Rh2CuAl (P2/m)

This crystal was built from Ni2CuAl (P2/m; itself made from Cu by substitution) by replacing Ni by Rh.

How was it computed?
We optimised the atoms and lattice with plane-wave r2SCAN in VASP, keeping the symmetry. We then ran RPA@r2SCAN (VASP) on the result. For comparison we relaxed it with the machine-learned potential MACE-MPA-0.

Computing times, on virtual CPUs of a shared Intel Xeon server
Method | k-points | One run
r2SCAN (VASP) | 9×13×9 | 4.9 min on 2 CPUs
LAK (VASP) | 9×13×9 | 6.7 min on 2 CPUs
OFR2 (VASP) | 9×13×9 | 2.3 min on 2 CPUs
RPA@r2SCAN (VASP) | n/a | 72 min on 16 CPUs
MACE-MPA-0 | n/a | under 1 s on 1 CPU
One run is the wall time to compute the 4-atom cell from scratch, at fixed geometry with those k-points, plus any analysis of its bands, orbitals and charges, which differs between methods. The RPA's time for a cell covers about twenty starts of its program, on the primitive cell and several k-meshes, which count as one run.

In a related crystal, the mean Fermi velocity still moved on a denser k-mesh. The RPA's numerical error is about 5 meV per atom in a crystal with a clear gap and 15 in one without, or at times three times that, so it doesn't resolve smaller differences. The Fermi velocity is from interpolated bands, which at times puts it 10 to 20% too low. The density of states is a broadened average over interpolated bands, and can be 20% or more from the value at the Fermi level itself.

What does the calculation predict?
Formation energy (eV/atom): r2SCAN gives −0.409, RPA@r2SCAN gives −0.388, MACE-MPA-0 gives −0.395
Volume per atom (Å³): r2SCAN gives 13.26, MACE-MPA-0 gives 13.62
Bulk modulus (GPa): MACE-MPA-0 gives 181
Density of states at E_F (states/eV per atom): r2SCAN gives 0.58
Mean Fermi velocity (10⁵ m/s): r2SCAN gives 4.4

It has no band gap in r2SCAN, and the states at the Fermi level are mainly Rh d.

What is known of its stability?
At 0 K, MACE-MPA-0 finds no imaginary vibration in a supercell of 64 atoms.

Where are the atoms?
data_Rh2CuAl
_symmetry_space_group_name_H-M 'P2/m'
_symmetry_Int_Tables_number 10
_cell_length_a 4.352
_cell_length_b 2.765
_cell_length_c 4.673
_cell_angle_alpha 90
_cell_angle_beta 109.43
_cell_angle_gamma 90
loop_
_atom_site_label
_atom_site_fract_x
_atom_site_fract_y
_atom_site_fract_z
Al1 0.5 0.5 0
Rh1 0 0 0
Rh2 0 0.5 0.5
Cu1 0.5 0 0.5